Relaxed structures: LaNi2Si2

The outermost plane of La on both faces of a (100) film of LaNi2Si2 was replaced by Ca, Sr or Y. The film has 20 atoms in its cell. They relaxed, at the in-plane lattice that an earlier step gave it.

A (100) film of LaNi2Si2, about 8 Å thick (on the ordered crystal's own axes), relaxed in PBEsol (VASP):
20
Lattice="9.5524 0 0 0 4.0759 0 0 0 19.1177" pbc="T T F"
Si 1.43 2.038 6.456
La 4.776 2.038 6.512
Si 8.122 2.038 6.456
Ni 2.373 0 6.776
Ni 7.18 0 6.776
La 0 0 8.369
Ni 2.457 2.038 8.524
Ni 7.095 2.038 8.524
Si 3.575 0 8.66
Si 5.977 0 8.66
Si 1.201 2.038 10.458
Si 8.352 2.038 10.458
Ni 2.319 0 10.594
Ni 7.233 0 10.594
La 4.776 2.038 10.748
Ni 2.404 2.038 12.342
Ni 7.149 2.038 12.342
La 0 0 12.605
Si 3.346 0 12.661
Si 6.207 0 12.661

A (100) film of LaNi2Si2, about 8 Å thick (on the ordered crystal's own axes), relaxed in PBE (SIESTA):
20
Lattice="9.5524 0 0 0 4.0759 0 0 0 19.1177" pbc="T T F"
Si 1.372 2.038 6.354
La 4.776 2.038 6.421
Si 8.18 2.038 6.354
Ni 2.37 0 6.71
Ni 7.182 0 6.71
La 0 0 8.4
Ni 2.426 2.038 8.486
Ni 7.126 2.038 8.486
Si 3.57 0 8.625
Si 5.983 0 8.625
Si 1.206 2.038 10.493
Si 8.346 2.038 10.493
Ni 2.35 0 10.632
Ni 7.202 0 10.632
La 4.776 2.038 10.718
Ni 2.406 2.038 12.407
Ni 7.146 2.038 12.407
La 0 0 12.697
Si 3.404 0 12.763
Si 6.148 0 12.763

A (100) film of LaNi2Si2, about 8 Å thick (on the ordered crystal's own axes), with Ca for the outermost La, relaxed in PBEsol (VASP):
20
Lattice="9.5524 0 0 0 4.0759 0 0 0 19.203" pbc="T T F"
Si 1.424 2.038 6.504
Si 8.129 2.038 6.504
Ca 4.776 2.038 6.627
Ni 2.344 0 6.844
Ni 7.208 0 6.844
La 0 0 8.4
Ni 2.45 2.038 8.561
Ni 7.103 2.038 8.561
Si 3.561 0 8.702
Si 5.991 0 8.702
Si 1.215 2.038 10.501
Si 8.337 2.038 10.501
Ni 2.327 0 10.642
Ni 7.226 0 10.642
La 4.776 2.038 10.803
Ni 2.432 2.038 12.359
Ni 7.12 2.038 12.359
Ca 0 0 12.576
Si 3.352 0 12.699
Si 6.2 0 12.699

A (100) film of LaNi2Si2, about 8 Å thick (on the ordered crystal's own axes), with Ca for the outermost La, relaxed in PBE (SIESTA):
20
Lattice="9.5524 0 0 0 4.0759 0 0 0 19.203" pbc="T T F"
Si 1.417 2.038 6.399
Si 8.135 2.038 6.399
Ca 4.776 2.038 6.563
Ni 2.367 0 6.776
Ni 7.185 0 6.776
La 0 0 8.392
Ni 2.425 2.038 8.533
Ni 7.127 2.038 8.533
Si 3.564 0 8.678
Si 5.989 0 8.678
Si 1.212 2.038 10.525
Si 8.34 2.038 10.525
Ni 2.351 0 10.67
Ni 7.201 0 10.67
La 4.776 2.038 10.811
Ni 2.409 2.038 12.427
Ni 7.143 2.038 12.427
Ca 0 0 12.64
Si 3.359 0 12.804
Si 6.194 0 12.804

A (100) film of LaNi2Si2, about 8 Å thick (on the ordered crystal's own axes), with Sr for the outermost La, relaxed in PBEsol (VASP):
20
Lattice="9.5524 0 0 0 4.0759 0 0 0 19.203" pbc="T T F"
Sr 4.776 2.038 6.385
Si 1.363 2.038 6.516
Si 8.189 2.038 6.516
Ni 2.295 0 6.843
Ni 7.258 0 6.843
La 0 0 8.452
Ni 2.428 2.038 8.56
Ni 7.124 2.038 8.56
Si 3.553 0 8.68
Si 5.999 0 8.68
Si 1.223 2.038 10.523
Si 8.329 2.038 10.523
Ni 2.348 0 10.643
Ni 7.205 0 10.643
La 4.776 2.038 10.751
Ni 2.481 2.038 12.36
Ni 7.071 2.038 12.36
Si 3.413 0 12.687
Si 6.139 0 12.687
Sr 0 0 12.818

A (100) film of LaNi2Si2, about 8 Å thick (on the ordered crystal's own axes), with Sr for the outermost La, relaxed in PBE (SIESTA):
20
Lattice="9.5524 0 0 0 4.0759 0 0 0 19.203" pbc="T T F"
Sr 4.776 2.038 6.32
Si 1.35 2.038 6.409
Si 8.203 2.038 6.409
Ni 2.308 0 6.778
Ni 7.244 0 6.778
La 0 0 8.451
Ni 2.405 2.038 8.532
Ni 7.147 2.038 8.532
Si 3.557 0 8.652
Si 5.995 0 8.652
Si 1.219 2.038 10.551
Si 8.333 2.038 10.551
Ni 2.371 0 10.671
Ni 7.181 0 10.671
La 4.776 2.038 10.752
Ni 2.468 2.038 12.425
Ni 7.085 2.038 12.425
Si 3.427 0 12.794
Si 6.126 0 12.794
Sr 0 0 12.883

A (100) film of LaNi2Si2, about 8 Å thick (on the ordered crystal's own axes), with Y for the outermost La, relaxed in PBEsol (VASP):
20
Lattice="9.5524 0 0 0 4.0759 0 0 0 19.203" pbc="T T F"
Si 1.591 2.038 6.457
Si 7.962 2.038 6.457
Ni 2.471 0 6.82
Ni 7.082 0 6.82
Y 4.776 2.038 6.798
La 0 0 8.313
Ni 2.481 2.038 8.57
Ni 7.071 2.038 8.57
Si 3.583 0 8.743
Si 5.969 0 8.743
Si 1.193 2.038 10.46
Si 8.359 2.038 10.46
Ni 2.295 0 10.633
Ni 7.258 0 10.633
La 4.776 2.038 10.89
Y 0 0 12.405
Ni 2.306 2.038 12.383
Ni 7.247 2.038 12.383
Si 3.185 0 12.746
Si 6.367 0 12.746

A (100) film of LaNi2Si2, about 8 Å thick (on the ordered crystal's own axes), with Y for the outermost La, relaxed in PBE (SIESTA):
20
Lattice="9.5524 0 0 0 4.0759 0 0 0 19.203" pbc="T T F"
Si 1.58 2.038 6.353
Si 7.972 2.038 6.353
Y 4.776 2.038 6.712
Ni 2.499 0 6.751
Ni 7.054 0 6.751
La 0 0 8.309
Ni 2.46 2.038 8.534
Ni 7.092 2.038 8.534
Si 3.581 0 8.724
Si 5.972 0 8.724
Si 1.195 2.038 10.479
Si 8.357 2.038 10.479
Ni 2.316 0 10.669
Ni 7.237 0 10.669
La 4.776 2.038 10.894
Y 0 0 12.491
Ni 2.277 2.038 12.452
Ni 7.275 2.038 12.452
Si 3.196 0 12.85
Si 6.356 0 12.85
